YInSc2O6 (R32)

This crystal was derived from LaAlO3 (R-3c) by replacing La by Y, then replacing 50% of the Y by In in an ordered pattern, then replacing Al by Sc.

How was it computed?
PBEsol: plane-wave DFT (VASP), gave the structure
SevenNet-0: machine-learned potential, relaxed for itself

Computing times, on virtual CPUs of a shared server
Method | k-points | One run
PBEsol (VASP) | 7×7×7 | 4.2 min on 1 CPU
SevenNet-0 | n/a | under 1 s on 1 CPU
One run is the wall time to compute the 10-atom cell from scratch, at fixed geometry with those k-points, plus any analysis of its bands, orbitals and charges, which differs between methods.

A machine-learned potential finds that this structure, once disturbed, distorts and gains at least 54 meV per atom.

Where are the atoms?
data_YInSc2O6
_symmetry_space_group_name_H-M 'R32'
_symmetry_Int_Tables_number 155
_cell_length_a 5.567
_cell_length_b 5.567
_cell_length_c 13.734
_cell_angle_alpha 90
_cell_angle_beta 90
_cell_angle_gamma 120
loop_
_atom_site_label
_atom_site_fract_x
_atom_site_fract_y
_atom_site_fract_z
O1 0 0.3719 0.5
O2 0 0.6146 0
Sc1 0 0 0.2523
In1 0 0 0.5
Y1 0 0 0

Y has 3 O at 2.15 Å; Sc has 6 O at 2.06 to 2.12 Å; In has 3 O at 2.07 Å.

What does the calculation predict?
Band gap (eV): PBEsol gives 2.16
Formation energy (eV/atom): PBEsol gives −3.034
Volume per atom (Å³): PBEsol gives 12.29, SevenNet-0 gives 12.84
Harmonic-mean electron mass (m_e): PBEsol gives 0.415
Harmonic-mean hole mass (m_e): PBEsol gives 0.70

In PBEsol the gap is direct; the valence edge is mainly O p.

What is known of its stability?
At 0 K, SevenNet-0 finds it unstable, with imaginary vibration at the zone centre (down to 175i cm⁻¹).